Computed properties of Ti2TaMn (P4/mmm)

The starting structure is a calculated one from the Alexandria database (agm001116213).

Structure relaxed by r2SCAN in our DFT code. Also run on that structure: the hybrid HSE06 (our DFT code). Relaxed separately: PBEsol (our DFT code) and the machine-learned potential MACE-MPA-0.

Computing times, on virtual CPUs of a shared AMD EPYC server
Method | k-points | One run
r2SCAN (our DFT code) | 12×12×5 | 26 s on 1 CPU
r2SCAN (VASP) | 12×12×5 | not given
PBEsol (our DFT code) | 12×12×5 | 18 s on 1 CPU
TM (VASP) | 12×12×5 | not given
r2SCAN (our DFT code, second run) | 12×12×5 | 13 s on 1 CPU
HSE06 (our DFT code) | 11×11×5 | 42 s on 4 CPUs
HISS (our DFT code) | 11×11×5 | 28 s on 4 CPUs
MACE-MPA-0 | n/a | under 1 s on 1 CPU
One run is the wall time to compute the 4-atom cell from scratch, at fixed geometry with those k-points, plus any analysis of its bands, orbitals and charges, which differs between methods.

The properties listed below are for a state with no moment on Mn. The formation energy's elemental references include antiferromagnetic fcc Mn. The Fermi velocity is from interpolated bands, which at times puts it 10 to 20% too low. HSE06 tends to make a metal's bands too wide and its moments too large, so a GGA is often nearer to measurement. The density of states is a broadened average over interpolated bands, and can be 20% or more from the value at the Fermi level itself.

The crystal is tetragonal, P4/mmm (No. 123), with a = 2.985 Å, c = 6.888 Å. Its sites are Ti 2g (0, 0, 0.294); Mn 1d (1/2, 1/2, 1/2); Ta 1c (1/2, 1/2, 0).

At 0 K, PBEsol finds no imaginary vibration at the zone centre.

Formation energy (eV/atom): r2SCAN gives −0.029, PBEsol gives −0.121, MACE-MPA-0 gives −0.111
Volume per atom (Å³): r2SCAN gives 15.35, PBEsol gives 14.90, MACE-MPA-0 gives 15.29
Bulk modulus (GPa): PBEsol gives 173, MACE-MPA-0 gives 177
Density of states at E_F (states/eV per atom): r2SCAN gives 0.82, HSE06 gives 0.57, PBEsol gives 0.99
Shear modulus (GPa): PBEsol gives 40, MACE-MPA-0 gives 34
Debye temperature from elasticity (K): PBEsol gives 285, MACE-MPA-0 gives 266
Highest phonon at Γ (cm⁻¹): PBEsol gives 301, MACE-MPA-0 gives 253
Mean Fermi velocity (10⁵ m/s): r2SCAN gives 3.6, HSE06 gives 4.3, PBEsol gives 3.3

It has no band gap in r2SCAN, and the states at the Fermi level are mainly Ti d, Ta d and Mn d. It has none in HSE06 or HISS either.